Monoclinic Na2YSbO4 from first principles

This crystal was derived from Na2YBiO4 (P2/m) by replacing Bi by Sb.

Method
The DFT code relaxed the cell in r2SCAN, with the DFT code's soft PAW datasets, plane waves to 500 eV, Gaussian smearing of 0.02 eV. A copy was also relaxed with the hybrid HSE06 and PBEsol.

Computing times, on virtual CPUs of a shared AMD EPYC server
Method | k-points | One run
r2SCAN | 4×7×4 | 26 s on 1 CPU
PBEsol | 4×7×4 | 13 s on 1 CPU
r2SCAN+D3(BJ) | 4×7×4 | 15 s on 1 CPU
r2SCANh | 3×5×3 | 37 s on 1 CPU
HSE06 | 3×5×3 | 30 s on 1 CPU
One run is the wall time to compute the 8-atom cell from scratch, at fixed geometry with those k-points, plus any analysis of its bands, orbitals and charges, which differs between methods. Semilocal runs correct the energies, forces and stresses of r2SCANh and HSE06 for a coarse k-mesh, and a single run's time leaves them out.

A machine-learned potential finds that this structure, once disturbed, distorts and gains at least 45 meV per atom. Spin-orbit coupling is left out of the properties listed below, though the crystal holds Sb. The HSE06 k-mesh is coarse, which can put its gap about 0.05 eV off.

Structure
The crystal is monoclinic (P2/m). Its primitive cell in fractional coordinates:
a, b, c = 5.849, 3.413, 5.942 Å; α, β, γ = 90°, 109.53°, 90°
O 0.2854 0 0.767
O 0.7146 0 0.233
O 0.2769 0.5 0.2505
O 0.7231 0.5 0.7495
Na 0 0 0
Na 0 0.5 0.5
Y 0.5 0.5 0
Sb 0.5 0 0.5

Properties
Band gap (eV): r2SCAN gives 1.63, HSE06 gives 2.11, PBEsol gives 1.32
Formation energy (eV/atom): r2SCAN gives −2.169, HSE06 gives −2.011, PBEsol gives −2.072
Volume per atom (Å³): r2SCAN gives 13.97, HSE06 gives 14.01, PBEsol gives 13.90
Bulk modulus (GPa): HSE06 gives 87, PBEsol gives 84
Harmonic-mean electron mass (m_e): r2SCAN gives 0.469, HSE06 gives 0.450, PBEsol gives 0.430
Harmonic-mean hole mass (m_e): r2SCAN gives 0.99, HSE06 gives 0.93, PBEsol gives 0.96

In r2SCAN the gap is indirect; the valence edge is mainly O p and Sb s.

Stability
At 0 K, r2SCAN finds it unstable, with imaginary vibration at the zone centre (down to 207i cm⁻¹).